Relaxed structures: NaSe

In NaSe, every Se atom was replaced by S or Te. Each began in the structure of NaSe, and the atoms and the lattice relaxed within its symmetry.

NaSe (R3m), relaxed in HSE06 (VASP):
{"group": "R3m", "cell": {"a": 4.639, "c": 16.719}, "sites": [["Na", "3a", 0, 0, 0], ["Na", "3a", 0, 0, 0.1833], ["Se", "3a", 0, 0, 0.4366], ["Se", "3a", 0, 0, 0.5819]]}

NaSe (R3m), relaxed in PBEsol (Quantum ESPRESSO):
{"group": "R3m", "cell": {"a": 4.624, "c": 16.413}, "sites": [["Na", "3a", 0, 0, 0.1842], ["Na", "3a", 0, 0, 0], ["Se", "3a", 0, 0, 0.434], ["Se", "3a", 0, 0, 0.5837]]}

NaSe (R3m), relaxed in r2SCAN (VASP):
{"group": "R3m", "cell": {"a": 4.61, "c": 16.645}, "sites": [["Na", "3a", 0, 0, 0.0003], ["Na", "3a", 0, 0, 0.1832], ["Se", "3a", 0, 0, 0.4356], ["Se", "3a", 0, 0, 0.5828]]}

NaSe (R3m), relaxed in BLYP (SIESTA):
{"group": "R3m", "cell": {"a": 4.752, "c": 17.206}, "sites": [["Na", "3a", 0, 0, 0.8166], ["Na", "3a", 0, 0, 0.9999], ["Se", "3a", 0, 0, 0.4163], ["Se", "3a", 0, 0, 0.5653]]}

NaS (R3m), relaxed in HSE06 (VASP):
{"group": "R3m", "cell": {"a": 4.44, "c": 16.003}, "sites": [["Na", "3a", 0, 0, 0.0006], ["Na", "3a", 0, 0, 0.8167], ["S", "3a", 0, 0, 0.4235], ["S", "3a", 0, 0, 0.5573]]}

NaS (R3m), relaxed in PBEsol (Quantum ESPRESSO):
{"group": "R3m", "cell": {"a": 4.426, "c": 15.812}, "sites": [["Na", "3a", 0, 0, 0.0005], ["Na", "3a", 0, 0, 0.816], ["S", "3a", 0, 0, 0.4223], ["S", "3a", 0, 0, 0.5594]]}

NaS (R3m), relaxed in r2SCAN (VASP):
{"group": "R3m", "cell": {"a": 4.409, "c": 15.884}, "sites": [["Na", "3a", 0, 0, 0.1833], ["Na", "3a", 0, 0, 0], ["S", "3a", 0, 0, 0.4414], ["S", "3a", 0, 0, 0.5772]]}

NaS (R3m), relaxed in BLYP (SIESTA):
{"group": "R3m", "cell": {"a": 4.547, "c": 16.468}, "sites": [["Na", "3a", 0, 0, 0.1833], ["Na", "3a", 0, 0, 0.9993], ["S", "3a", 0, 0, 0.4411], ["S", "3a", 0, 0, 0.5782]]}

NaTe (R3m), relaxed in HSE06 (VASP):
{"group": "R3m", "cell": {"a": 4.995, "c": 18.031}, "sites": [["Na", "3a", 0, 0, 0.8169], ["Na", "3a", 0, 0, 0.9988], ["Te", "3a", 0, 0, 0.4132], ["Te", "3a", 0, 0, 0.5692]]}

NaTe (R3m), relaxed in PBEsol (Quantum ESPRESSO):
{"group": "R3m", "cell": {"a": 4.967, "c": 17.634}, "sites": [["Na", "3a", 0, 0, 0.816], ["Na", "3a", 0, 0, 0.9991], ["Te", "3a", 0, 0, 0.4106], ["Te", "3a", 0, 0, 0.5724]]}

NaTe (R3m), relaxed in r2SCAN (VASP):
{"group": "R3m", "cell": {"a": 4.973, "c": 18.071}, "sites": [["Na", "3a", 0, 0, 0.8171], ["Na", "3a", 0, 0, 0.9986], ["Te", "3a", 0, 0, 0.4126], ["Te", "3a", 0, 0, 0.5698]]}

NaTe (R3m), relaxed in BLYP (SIESTA):
{"group": "R3m", "cell": {"a": 5.12, "c": 18.617}, "sites": [["Na", "3a", 0, 0, 0.8173], ["Na", "3a", 0, 0, 0.9989], ["Te", "3a", 0, 0, 0.4118], ["Te", "3a", 0, 0, 0.5701]]}

NaS (R3m), held on the lattice of NaSe, relaxed in HSE06 (VASP):
{"group": "R3m", "cell": {"a": 4.639, "c": 16.718}, "sites": [["Na", "3a", 0, 0, 0.182], ["Na", "3a", 0, 0, 0.9949], ["S", "3a", 0, 0, 0.4484], ["S", "3a", 0, 0, 0.5765]]}

NaS (R3m), held on the lattice of NaSe, relaxed in PBEsol (Quantum ESPRESSO):
{"group": "R3m", "cell": {"a": 4.624, "c": 16.413}, "sites": [["Na", "3a", 0, 0, 0.0033], ["Na", "3a", 0, 0, 0.8164], ["S", "3a", 0, 0, 0.4232], ["S", "3a", 0, 0, 0.5552]]}

NaS (R3m), held on the lattice of NaSe, relaxed in r2SCAN (VASP):
{"group": "R3m", "cell": {"a": 4.611, "c": 16.642}, "sites": [["Na", "3a", 0, 0, 0.1822], ["Na", "3a", 0, 0, 0.9965], ["S", "3a", 0, 0, 0.4467], ["S", "3a", 0, 0, 0.5765]]}

NaS (R3m), held on the lattice of NaSe, relaxed in BLYP (SIESTA):
{"group": "R3m", "cell": {"a": 4.752, "c": 17.208}, "sites": [["Na", "3a", 0, 0, 0.1799], ["Na", "3a", 0, 0, 0.9919], ["S", "3a", 0, 0, 0.4494], ["S", "3a", 0, 0, 0.5807]]}
